Relaxed structures: PdAl

In PdAl, one Al atom in 16 was replaced by Hg or Pb. All runs used one cell of 32 atoms, in which the atoms and the lattice relaxed.

Hg substituting for Al in PdAl (Pm-3m), 1 in 16, relaxed in r2SCAN (VASP):
{"group": "Fm-3m", "cell": {"a": 12.275}, "sites": [["Al", "4a", 0, 0, 0], ["Al", "8c", 0.25, 0.25, 0.25], ["Al", "24d", 0, 0.25, 0.25], ["Al", "24e", 0, 0, 0.2506], ["Hg", "4b", 0, 0, 0.5], ["Pd", "32f", 0.1235, 0.1235, 0.1235], ["Pd", "32f", 0.1311, 0.1311, 0.3689]]}

Hg substituting for Al in PdAl (Pm-3m), 1 in 16, relaxed in PBEsol (VASP):
{"group": "Fm-3m", "cell": {"a": 12.235}, "sites": [["Al", "4a", 0, 0, 0], ["Al", "8c", 0.25, 0.25, 0.25], ["Al", "24d", 0, 0.25, 0.25], ["Al", "24e", 0, 0, 0.2514], ["Hg", "4b", 0, 0, 0.5], ["Pd", "32f", 0.1235, 0.1235, 0.1235], ["Pd", "32f", 0.131, 0.131, 0.369]]}

Hg substituting for Al in PdAl (Pm-3m), 1 in 16, relaxed in mBEEF (VASP):
{"group": "Fm-3m", "cell": {"a": 12.199}, "sites": [["Al", "4a", 0, 0, 0], ["Al", "8c", 0.25, 0.25, 0.25], ["Al", "24d", 0, 0.25, 0.25], ["Al", "24e", 0, 0, 0.2515], ["Hg", "4b", 0, 0, 0.5], ["Pd", "32f", 0.1234, 0.1234, 0.1234], ["Pd", "32f", 0.1312, 0.1312, 0.3688]]}

Pb substituting for Al in PdAl (Pm-3m), 1 in 16, relaxed in r2SCAN (VASP):
{"group": "Fm-3m", "cell": {"a": 12.318}, "sites": [["Al", "4a", 0, 0, 0], ["Al", "8c", 0.25, 0.25, 0.25], ["Al", "24d", 0, 0.25, 0.25], ["Al", "24e", 0, 0, 0.2464], ["Pb", "4b", 0, 0, 0.5], ["Pd", "32f", 0.1236, 0.1236, 0.1236], ["Pd", "32f", 0.1316, 0.1316, 0.3684]]}

Pb substituting for Al in PdAl (Pm-3m), 1 in 16, relaxed in PBEsol (VASP):
{"group": "Fm-3m", "cell": {"a": 12.281}, "sites": [["Al", "4a", 0, 0, 0], ["Al", "8c", 0.25, 0.25, 0.25], ["Al", "24d", 0, 0.25, 0.25], ["Al", "24e", 0, 0, 0.247], ["Pb", "4b", 0, 0, 0.5], ["Pd", "32f", 0.1237, 0.1237, 0.1237], ["Pd", "32f", 0.1316, 0.1316, 0.3684]]}

Pb substituting for Al in PdAl (Pm-3m), 1 in 16, relaxed in mBEEF (VASP):
{"group": "Fm-3m", "cell": {"a": 12.241}, "sites": [["Al", "4a", 0, 0, 0], ["Al", "8c", 0.25, 0.25, 0.25], ["Al", "24d", 0, 0.25, 0.25], ["Al", "24e", 0, 0, 0.2468], ["Pb", "4b", 0, 0, 0.5], ["Pd", "32f", 0.1237, 0.1237, 0.1237], ["Pd", "32f", 0.1314, 0.1314, 0.3686]]}
